Relaxed structures: Mg3ZnO4

Biaxial strain was applied to Mg3ZnO4 in the (001) plane. Positive strain is tensile. The atoms and the rest of the lattice relaxed, so that the only stress is the imposed one.

Mg3ZnO4 (P4/mmm), relaxed in PBEsol (Quantum ESPRESSO):
{"group": "P4/mmm", "cell": {"a": 2.992, "c": 8.452}, "sites": [["Mg", "1c", 0.5, 0.5, 0], ["Mg", "2g", 0, 0, 0.2509], ["O", "1a", 0, 0, 0], ["O", "1b", 0, 0, 0.5], ["O", "2h", 0.5, 0.5, 0.2478], ["Zn", "1d", 0.5, 0.5, 0.5]]}

Mg3ZnO4 (P4/mmm), relaxed in PW91 (SIESTA):
{"group": "P4/mmm", "cell": {"a": 3.034, "c": 8.562}, "sites": [["Mg", "1c", 0.5, 0.5, 0], ["Mg", "2g", 0, 0, 0.2511], ["O", "1a", 0, 0, 0], ["O", "1b", 0, 0, 0.5], ["O", "2h", 0.5, 0.5, 0.2479], ["Zn", "1d", 0.5, 0.5, 0.5]]}

Mg3ZnO4 (P4/mmm), -0.8% biaxial strain in the (001) plane, relaxed in PBEsol (Quantum ESPRESSO):
{"group": "P4/mmm", "cell": {"a": 2.968, "c": 8.503}, "sites": [["Mg", "1c", 0.5, 0.5, 0], ["Mg", "2g", 0, 0, 0.2506], ["O", "1a", 0, 0, 0], ["O", "1b", 0, 0, 0.5], ["O", "2h", 0.5, 0.5, 0.2475], ["Zn", "1d", 0.5, 0.5, 0.5]]}

Mg3ZnO4 (P4/mmm), -0.8% biaxial strain in the (001) plane, relaxed in r2SCAN (VASP):
{"group": "P4/mmm", "cell": {"a": 2.96, "c": 8.483}, "sites": [["Mg", "1c", 0.5, 0.5, 0], ["Mg", "2g", 0, 0, 0.2498], ["O", "1a", 0, 0, 0], ["O", "1b", 0, 0, 0.5], ["O", "2h", 0.5, 0.5, 0.2467], ["Zn", "1d", 0.5, 0.5, 0.5]]}

Mg3ZnO4 (P4/mmm), -0.8% biaxial strain in the (001) plane, relaxed in PW91 (SIESTA):
{"group": "P4/mmm", "cell": {"a": 3.01, "c": 8.615}, "sites": [["Mg", "1c", 0.5, 0.5, 0], ["Mg", "2g", 0, 0, 0.2508], ["O", "1a", 0, 0, 0], ["O", "1b", 0, 0, 0.5], ["O", "2h", 0.5, 0.5, 0.2477], ["Zn", "1d", 0.5, 0.5, 0.5]]}

Mg3ZnO4 (P4/mmm), -1.6% biaxial strain in the (001) plane, relaxed in PBEsol (Quantum ESPRESSO):
{"group": "P4/mmm", "cell": {"a": 2.944, "c": 8.559}, "sites": [["Mg", "1c", 0.5, 0.5, 0], ["Mg", "2g", 0, 0, 0.2503], ["O", "1a", 0, 0, 0], ["O", "1b", 0, 0, 0.5], ["O", "2h", 0.5, 0.5, 0.2472], ["Zn", "1d", 0.5, 0.5, 0.5]]}

Mg3ZnO4 (P4/mmm), -1.6% biaxial strain in the (001) plane, relaxed in r2SCAN (VASP):
{"group": "P4/mmm", "cell": {"a": 2.936, "c": 8.537}, "sites": [["Mg", "1c", 0.5, 0.5, 0], ["Mg", "2g", 0, 0, 0.2494], ["O", "1a", 0, 0, 0], ["O", "1b", 0, 0, 0.5], ["O", "2h", 0.5, 0.5, 0.2464], ["Zn", "1d", 0.5, 0.5, 0.5]]}

Mg3ZnO4 (P4/mmm), -1.6% biaxial strain in the (001) plane, relaxed in PW91 (SIESTA):
{"group": "P4/mmm", "cell": {"a": 2.986, "c": 8.667}, "sites": [["Mg", "1c", 0.5, 0.5, 0], ["Mg", "2g", 0, 0, 0.2506], ["O", "1a", 0, 0, 0], ["O", "1b", 0, 0, 0.5], ["O", "2h", 0.5, 0.5, 0.2475], ["Zn", "1d", 0.5, 0.5, 0.5]]}

Mg3ZnO4 (P4/mmm), -2.4% biaxial strain in the (001) plane, relaxed in PBEsol (Quantum ESPRESSO):
{"group": "P4/mmm", "cell": {"a": 2.921, "c": 8.61}, "sites": [["Mg", "1c", 0.5, 0.5, 0], ["Mg", "2g", 0, 0, 0.2499], ["O", "1a", 0, 0, 0], ["O", "1b", 0, 0, 0.5], ["O", "2h", 0.5, 0.5, 0.2469], ["Zn", "1d", 0.5, 0.5, 0.5]]}

Mg3ZnO4 (P4/mmm), -2.4% biaxial strain in the (001) plane, relaxed in r2SCAN (VASP):
{"group": "P4/mmm", "cell": {"a": 2.912, "c": 8.594}, "sites": [["Mg", "1c", 0.5, 0.5, 0], ["Mg", "2g", 0, 0, 0.249], ["O", "1a", 0, 0, 0], ["O", "1b", 0, 0, 0.5], ["O", "2h", 0.5, 0.5, 0.2461], ["Zn", "1d", 0.5, 0.5, 0.5]]}

Mg3ZnO4 (P4/mmm), -2.4% biaxial strain in the (001) plane, relaxed in PW91 (SIESTA):
{"group": "P4/mmm", "cell": {"a": 2.961, "c": 8.72}, "sites": [["Mg", "1c", 0.5, 0.5, 0], ["Mg", "2g", 0, 0, 0.2503], ["O", "1a", 0, 0, 0], ["O", "1b", 0, 0, 0.5], ["O", "2h", 0.5, 0.5, 0.2473], ["Zn", "1d", 0.5, 0.5, 0.5]]}

Mg3ZnO4 (P4/mmm), -2.4% biaxial strain in the (001) plane, other dimensions held, relaxed in PBEsol (Quantum ESPRESSO):
{"group": "P4/mmm", "cell": {"a": 2.921, "c": 8.452}, "sites": [["Mg", "1c", 0.5, 0.5, 0], ["Mg", "2g", 0, 0, 0.2502], ["O", "1a", 0, 0, 0], ["O", "1b", 0, 0, 0.5], ["O", "2h", 0.5, 0.5, 0.247], ["Zn", "1d", 0.5, 0.5, 0.5]]}

Mg3ZnO4 (P4/mmm), -2.4% biaxial strain in the (001) plane, other dimensions held, relaxed in r2SCAN (VASP):
{"group": "P4/mmm", "cell": {"a": 2.912, "c": 8.431}, "sites": [["Mg", "1c", 0.5, 0.5, 0], ["Mg", "2g", 0, 0, 0.2494], ["O", "1a", 0, 0, 0], ["O", "1b", 0, 0, 0.5], ["O", "2h", 0.5, 0.5, 0.2464], ["Zn", "1d", 0.5, 0.5, 0.5]]}

Mg3ZnO4 (P4/mmm), -2.4% biaxial strain in the (001) plane, other dimensions held, relaxed in PW91 (SIESTA):
{"group": "P4/mmm", "cell": {"a": 2.961, "c": 8.562}, "sites": [["Mg", "1c", 0.5, 0.5, 0], ["Mg", "2g", 0, 0, 0.2505], ["O", "1a", 0, 0, 0], ["O", "1b", 0, 0, 0.5], ["O", "2h", 0.5, 0.5, 0.2473], ["Zn", "1d", 0.5, 0.5, 0.5]]}
